Relaxed structures: CsHgF3

One point defect at a time was put into strained CsHgF3: Cs vacancy; Hg vacancy. The perfect cell has 30 atoms. Its lattice was held, and the atoms relaxed.

CsHgF3 (P4/mmm), under -1.2% of biaxial strain in the (001) plane, relaxed in PBEsol (Quantum ESPRESSO):
{"group": "P4/mmm", "cell": {"a": 4.524, "c": 4.621}, "sites": [["Cs", "1a", 0, 0, 0], ["F", "1c", 0.5, 0.5, 0], ["F", "2e", 0, 0.5, 0.5], ["Hg", "1d", 0.5, 0.5, 0.5]]}

A neutral Cs vacancy in CsHgF3 (P4/mmm), under -1.2% of biaxial strain in the (001) plane, 30-atom cell, relaxed in PBEsol (Quantum ESPRESSO):
{"group": "C2/m", "cell": {"a": 12.934, "b": 9.048, "c": 10.29, "beta": 109.53}, "sites": [["Cs", "2b", 0, 0.5, 0], ["Cs", "4i", 0.1642, 0, 0.6697], ["Cs", "4i", 0.1706, 0.5, 0.668], ["F", "4f", 0.25, 0.25, 0.5], ["F", "4h", 0, 0.2522, 0.5], ["F", "4i", 0.0834, 0.5, 0.3335], ["F", "4i", 0.0867, 0, 0.3501], ["F", "4i", 0.2397, 0.5, 0.9999], ["F", "8j", 0.0878, 0.2616, 0.8255], ["F", "8j", 0.174, 0.2616, 0.1747], ["Hg", "4e", 0.25, 0.25, 0], ["Hg", "8j", 0.0826, 0.2487, 0.3305]]}

A neutral Hg vacancy in CsHgF3 (P4/mmm), under -1.2% of biaxial strain in the (001) plane, 30-atom cell, spin-polarized, relaxed in PBEsol (Quantum ESPRESSO):
{"group": "C2/m", "cell": {"a": 12.934, "b": 9.048, "c": 10.29, "beta": 109.53}, "sites": [["Cs", "4f", 0.25, 0.25, 0.5], ["Cs", "8j", 0.0772, 0.2643, 0.8121], ["F", "2a", 0, 0, 0], ["F", "2b", 0, 0.5, 0], ["F", "4h", 0, 0.2267, 0.5], ["F", "4i", 0.0819, 0, 0.327], ["F", "4i", 0.0971, 0.5, 0.315], ["F", "4i", 0.1669, 0, 0.673], ["F", "4i", 0.1794, 0.5, 0.6861], ["F", "4i", 0.2473, 0.5, 0.0095], ["F", "8j", 0.1625, 0.2441, 0.1515], ["Hg", "2c", 0, 0, 0.5], ["Hg", "4i", 0.1628, 0, 0.1595], ["Hg", "4i", 0.1688, 0.5, 0.1605]]}
